Relaxed structures from a DFT study of interstitial B in Sb2Te3 (R-3m)

They can include metastable forms and reference structures, such as a clean host or a free molecule. Learned potentials proposed many of the starting structures, and made any amorphous part.

A periodic cell (BSb20Te30, net moment 1 μB), relaxed in DD-RSH-CAM:
51
Lattice="10.7161 -3.7122 0 -4.2864 2.4748 -10.3073 0 14.8487 0" pbc="T T T"
Te 2.152 6.182 -10.283
Te -4.267 9.943 -10.267
Te 4.235 2.47 -10.24
Te -2.196 6.239 -10.205
Sb 0.09 12.23 -8.702
Sb 2.188 1.316 -8.461
Sb 4.188 12.399 -8.435
Sb -2.177 16.186 -8.387
Sb 6.417 1.263 -8.339
Sb 0.028 4.931 -8.333
Sb 2.237 8.627 -8.267
Sb 7 8.969 -8.267
Sb 4.326 5.116 -8.227
Sb -2.151 8.632 -8.106
B -1.654 12.665 -7.284
Te 4.212 0.008 -6.702
Te -2.17 3.705 -6.662
Te 2.106 3.667 -6.659
Te 2.019 11.191 -6.712
Te 6.324 11.329 -6.71
Te 0.013 7.385 -6.593
Te -0.519 14.533 -6.612
Te 6.371 3.725 -6.536
Te 4.232 7.492 -6.526
Te -2.136 10.975 -5.956
Te 6.48 -1.131 -3.766
Te 4.263 9.885 -3.762
Te 4.301 2.485 -3.69
Te 2.144 6.13 -3.671
Te 0.032 9.821 -3.713
Te 8.496 9.893 -3.669
Te 2.096 13.7 -3.727
Te 8.609 2.478 -3.615
Te 0.039 2.595 -3.634
Te 6.374 6.086 -3.649
Sb 4.297 12.439 -2.187
Sb -0.022 12.395 -2.064
Sb 8.574 -2.44 -1.998
Sb 2.079 1.311 -2.005
Sb 6.42 1.276 -1.979
Sb 4.262 4.905 -1.991
Sb 2.172 8.705 -2.038
Sb 8.598 4.942 -1.915
Sb 0.051 5.1 -1.858
Sb 6.45 8.593 -1.938
Te 2.185 11.273 -0.233
Te 6.456 11.258 -0.199
Te 10.657 -3.66 -0.069
Te 4.257 0.008 -0.03
Te 4.242 7.33 -0.015
Te 8.549 7.454 -0.049

A periodic cell (BSb20Te30, charge -1), relaxed in DD-RSH-CAM:
51
Lattice="10.7161 -3.7122 0 -4.2864 2.4748 -10.3073 0 14.8487 0" pbc="T T T"
Te 0.05 2.441 -10.306
Te 4.287 2.423 -10.268
Te 6.342 6.175 -10.302
Te -2.096 6.264 -10.276
Te 2.13 13.525 -10.256
Te -2.19 13.739 -10.252
Te -0.728 10.48 -9.977
Sb 2.105 8.56 -9.054
Sb 2.182 1.189 -8.362
Sb 6.406 1.255 -8.358
Sb 0.022 4.954 -8.274
Sb 4.3 4.952 -8.268
Sb 4.279 12.344 -8.335
Sb -2.122 16.124 -8.307
Sb -2.243 8.645 -8.152
Sb 6.399 8.642 -8.171
Sb 0.026 12.587 -7.936
Te 0.078 7.536 -6.814
Te 2.16 10.998 -6.806
Te 4.26 7.43 -6.678
Te 4.301 -0.056 -6.628
Te 2.134 3.728 -6.609
Te -2.146 3.77 -6.617
Te 6.406 11.154 -6.575
Te 6.346 3.642 -6.507
Te -2.11 11.243 -6.371
Te 0.026 15.138 -6.405
Te 6.431 6.009 -3.861
Te -0.142 9.946 -3.872
Te 4.334 2.218 -3.842
Te 8.657 2.374 -3.77
Te 6.481 -1.448 -3.716
Te 0.083 2.499 -3.654
Te 8.626 9.9 -3.734
Te 2.236 13.578 -3.662
Te 2.194 6.273 -3.481
Te 4.312 9.723 -3.519
Sb 6.389 1.089 -2.202
Sb 8.588 4.846 -2.12
Sb -0.01 12.424 -2.094
Sb 8.596 -2.57 -1.989
Sb 2.194 1.247 -2.014
Sb 1.934 8.831 -2.024
Sb 0.021 4.954 -1.884
Sb 4.431 5.102 -1.898
Sb 6.347 8.239 -1.892
Sb 4.229 12.291 -1.862
B 5.118 6.828 -0.534
Te 6.532 3.46 -0.108
Te 0.069 -0.009 -0.009
Te 8.765 7.369 -0.029
